Relaxed structures: Mg2Cd2STe3

Biaxial strain was applied to Mg2Cd2STe3 in the (001) plane. Positive strain is tensile. Indices refer to the conventional cell of the ordered crystal (Cm). The atoms and the rest of the lattice relaxed, so that the only stress is the imposed one.

Mg2Cd2STe3 (Cm), relaxed in BEEF-vdW (VASP):
{"group": "Cm", "cell": {"a": 15.074, "b": 4.518, "c": 7.847, "beta": 100.32}, "sites": [["Cd", "2a", 0.2539, 0.5, 0.2306], ["Cd", "2a", 0.4827, 0.5, 0.9876], ["Mg", "2a", 0.0041, 0.5, 0.5026], ["Mg", "2a", 0.2597, 0, 0.7819], ["S", "2a", 0.3059, 0.5, 0.925], ["Te", "2a", 0.0586, 0.5, 0.1826], ["Te", "2a", 0.0698, 0, 0.6914], ["Te", "2a", 0.3153, 0, 0.4482]]}

Mg2Cd2STe3 (Cm), -1.2% biaxial strain in the (001) plane, relaxed in r2SCAN (our DFT code):
{"group": "Cm", "cell": {"a": 14.681, "b": 4.413, "c": 7.824, "beta": 99.5}, "sites": [["Cd", "2a", 0.2544, 0.5, 0.2293], ["Cd", "2a", 0.4834, 0.5, 0.9889], ["Mg", "2a", 0.0042, 0.5, 0.5015], ["Mg", "2a", 0.2604, 0, 0.7811], ["S", "2a", 0.3066, 0.5, 0.9281], ["Te", "2a", 0.0587, 0.5, 0.1821], ["Te", "2a", 0.069, 0, 0.6933], ["Te", "2a", 0.3134, 0, 0.4458]]}

Mg2Cd2STe3 (Cm), -1.2% biaxial strain in the (001) plane, relaxed in PBEsol (our DFT code):
{"group": "Cm", "cell": {"a": 14.552, "b": 4.391, "c": 7.769, "beta": 99.47}, "sites": [["Cd", "2a", 0.2544, 0.5, 0.2291], ["Cd", "2a", 0.4835, 0.5, 0.9894], ["Mg", "2a", 0.0039, 0.5, 0.5006], ["Mg", "2a", 0.2613, 0, 0.7825], ["S", "2a", 0.3071, 0.5, 0.9301], ["Te", "2a", 0.059, 0.5, 0.1801], ["Te", "2a", 0.0688, 0, 0.6942], ["Te", "2a", 0.312, 0, 0.444]]}

Mg2Cd2STe3 (Cm), -1.2% biaxial strain in the (001) plane, relaxed in BEEF-vdW (VASP):
{"group": "Cm", "cell": {"a": 14.895, "b": 4.464, "c": 7.933, "beta": 99.46}, "sites": [["Cd", "2a", 0.2543, 0.5, 0.2309], ["Cd", "2a", 0.4831, 0.5, 0.9866], ["Mg", "2a", 0.0045, 0.5, 0.5013], ["Mg", "2a", 0.2602, 0, 0.7821], ["S", "2a", 0.3055, 0.5, 0.9263], ["Te", "2a", 0.0581, 0.5, 0.1827], ["Te", "2a", 0.0696, 0, 0.6911], ["Te", "2a", 0.3147, 0, 0.4491]]}

Mg2Cd2STe3 (Cm), -2.4% biaxial strain in the (001) plane, relaxed in r2SCAN (our DFT code):
{"group": "Cm", "cell": {"a": 14.502, "b": 4.359, "c": 7.916, "beta": 98.66}, "sites": [["Cd", "2a", 0.2553, 0.5, 0.2291], ["Cd", "2a", 0.4841, 0.5, 0.9883], ["Mg", "2a", 0.0043, 0.5, 0.5003], ["Mg", "2a", 0.2607, 0, 0.7809], ["S", "2a", 0.3062, 0.5, 0.9291], ["Te", "2a", 0.0584, 0.5, 0.1827], ["Te", "2a", 0.0685, 0, 0.693], ["Te", "2a", 0.3125, 0, 0.4466]]}

Mg2Cd2STe3 (Cm), -2.4% biaxial strain in the (001) plane, relaxed in PBEsol (our DFT code):
{"group": "Cm", "cell": {"a": 14.375, "b": 4.338, "c": 7.864, "beta": 98.62}, "sites": [["Cd", "2a", 0.2552, 0.5, 0.2292], ["Cd", "2a", 0.4842, 0.5, 0.9885], ["Mg", "2a", 0.0041, 0.5, 0.4993], ["Mg", "2a", 0.2616, 0, 0.7823], ["S", "2a", 0.3067, 0.5, 0.9314], ["Te", "2a", 0.0586, 0.5, 0.1807], ["Te", "2a", 0.0684, 0, 0.6937], ["Te", "2a", 0.3111, 0, 0.4449]]}

Mg2Cd2STe3 (Cm), -2.4% biaxial strain in the (001) plane, relaxed in BEEF-vdW (VASP):
{"group": "Cm", "cell": {"a": 14.713, "b": 4.409, "c": 8.023, "beta": 98.64}, "sites": [["Cd", "2a", 0.255, 0.5, 0.2305], ["Cd", "2a", 0.4839, 0.5, 0.9862], ["Mg", "2a", 0.0045, 0.5, 0.5004], ["Mg", "2a", 0.2605, 0, 0.7819], ["S", "2a", 0.3052, 0.5, 0.9271], ["Te", "2a", 0.0578, 0.5, 0.1835], ["Te", "2a", 0.0693, 0, 0.6909], ["Te", "2a", 0.3138, 0, 0.4495]]}

Mg2Cd2STe3 (Cm), -3.6% biaxial strain in the (001) plane, relaxed in r2SCAN (our DFT code):
{"group": "Cm", "cell": {"a": 14.325, "b": 4.306, "c": 8.009, "beta": 97.9}, "sites": [["Cd", "2a", 0.2563, 0.5, 0.2289], ["Cd", "2a", 0.4848, 0.5, 0.9877], ["Mg", "2a", 0.0045, 0.5, 0.4991], ["Mg", "2a", 0.2611, 0, 0.7805], ["S", "2a", 0.3057, 0.5, 0.9301], ["Te", "2a", 0.058, 0.5, 0.1834], ["Te", "2a", 0.068, 0, 0.6929], ["Te", "2a", 0.3116, 0, 0.4474]]}

Mg2Cd2STe3 (Cm), -3.6% biaxial strain in the (001) plane, relaxed in PBEsol (our DFT code):
{"group": "Cm", "cell": {"a": 14.199, "b": 4.284, "c": 7.961, "beta": 97.86}, "sites": [["Cd", "2a", 0.2562, 0.5, 0.2291], ["Cd", "2a", 0.4849, 0.5, 0.9877], ["Mg", "2a", 0.0044, 0.5, 0.498], ["Mg", "2a", 0.2621, 0, 0.7819], ["S", "2a", 0.3061, 0.5, 0.9326], ["Te", "2a", 0.0581, 0.5, 0.1813], ["Te", "2a", 0.068, 0, 0.6936], ["Te", "2a", 0.3101, 0, 0.4459]]}

Mg2Cd2STe3 (Cm), -3.6% biaxial strain in the (001) plane, relaxed in BEEF-vdW (VASP):
{"group": "Cm", "cell": {"a": 14.533, "b": 4.355, "c": 8.114, "beta": 97.88}, "sites": [["Cd", "2a", 0.256, 0.5, 0.2298], ["Cd", "2a", 0.4847, 0.5, 0.9859], ["Mg", "2a", 0.0046, 0.5, 0.4996], ["Mg", "2a", 0.2608, 0, 0.7813], ["S", "2a", 0.3049, 0.5, 0.9278], ["Te", "2a", 0.0575, 0.5, 0.1845], ["Te", "2a", 0.0688, 0, 0.691], ["Te", "2a", 0.3128, 0, 0.45]]}

Mg2Cd2STe3 (Cm), -3.6% biaxial strain in the (001) plane, other dimensions held, relaxed in r2SCAN (our DFT code):
{"group": "Cm", "cell": {"a": 14.324, "b": 4.306, "c": 7.725, "beta": 100.04}, "sites": [["Cd", "2a", 0.2554, 0.5, 0.2281], ["Cd", "2a", 0.4832, 0.5, 0.9858], ["Mg", "2a", 0.0042, 0.5, 0.5004], ["Mg", "2a", 0.2618, 0, 0.7814], ["S", "2a", 0.3051, 0.5, 0.928], ["Te", "2a", 0.0583, 0.5, 0.1835], ["Te", "2a", 0.0695, 0, 0.6938], ["Te", "2a", 0.3125, 0, 0.449]]}

Mg2Cd2STe3 (Cm), -3.6% biaxial strain in the (001) plane, other dimensions held, relaxed in PBEsol (our DFT code):
{"group": "Cm", "cell": {"a": 14.199, "b": 4.284, "c": 7.667, "beta": 100.02}, "sites": [["Cd", "2a", 0.2554, 0.5, 0.2287], ["Cd", "2a", 0.4832, 0.5, 0.9855], ["Mg", "2a", 0.004, 0.5, 0.4991], ["Mg", "2a", 0.2628, 0, 0.7833], ["S", "2a", 0.3054, 0.5, 0.9303], ["Te", "2a", 0.0585, 0.5, 0.1811], ["Te", "2a", 0.0696, 0, 0.6941], ["Te", "2a", 0.3111, 0, 0.4479]]}

Mg2Cd2STe3 (Cm), -3.6% biaxial strain in the (001) plane, other dimensions held, relaxed in BEEF-vdW (VASP):
{"group": "Cm", "cell": {"a": 14.533, "b": 4.355, "c": 7.838, "beta": 99.96}, "sites": [["Cd", "2a", 0.2553, 0.5, 0.2301], ["Cd", "2a", 0.4832, 0.5, 0.9831], ["Mg", "2a", 0.0043, 0.5, 0.4996], ["Mg", "2a", 0.2613, 0, 0.7831], ["S", "2a", 0.3043, 0.5, 0.9271], ["Te", "2a", 0.0579, 0.5, 0.1835], ["Te", "2a", 0.0701, 0, 0.691], ["Te", "2a", 0.3136, 0, 0.4524]]}
